Relaxed structures: WMoO6

In WMoO6 at 2.5 GPa, every W atom was replaced by Cr or Te. Each began in the structure of WMoO6, and the atoms and the lattice relaxed at 2.5 GPa within its symmetry.

TeMoO6 (P4/mmm), at 2.5 GPa, relaxed in r2SCAN (VASP):
{"group": "P4/mmm", "cell": {"a": 3.758, "c": 7.51}, "sites": [["Mo", "1b", 0, 0, 0.5], ["O", "2e", 0, 0.5, 0.5], ["O", "2f", 0, 0.5, 0], ["O", "2g", 0, 0, 0.2495], ["Te", "1a", 0, 0, 0]]}

TeMoO6 (P4/mmm), at 2.5 GPa, relaxed in PBEsol (GPAW):
{"group": "P4/mmm", "cell": {"a": 3.76, "c": 7.513}, "sites": [["Mo", "1b", 0, 0, 0.5], ["O", "2e", 0, 0.5, 0.5], ["O", "2f", 0, 0.5, 0], ["O", "2g", 0, 0, 0.2505], ["Te", "1a", 0, 0, 0]]}
